Relaxed structures: MgLiSn

Films of MgLiSn with (110) faces were cut to different thicknesses. Each has the bulk's composition, and bare surfaces. The in-plane lattice was held at the bulk's, and all atoms relaxed.

The (110) surface of MgLiSn (F-43m), 6.7 Å film, relaxed in PBEsol (GPAW):
9
Lattice="6.3572 0 0 0 4.4952 0 0 0 17.4852" pbc="T T F"
Li 2.974 2.248 5.605
Sn 1.537 0 6.48
Mg 4.461 0 7.019
Li 0.257 0 8.743
Mg 2.084 2.248 8.743
Sn 5.142 2.248 8.743
Mg 4.461 0 10.467
Sn 1.537 0 11.005
Li 2.974 2.248 11.88
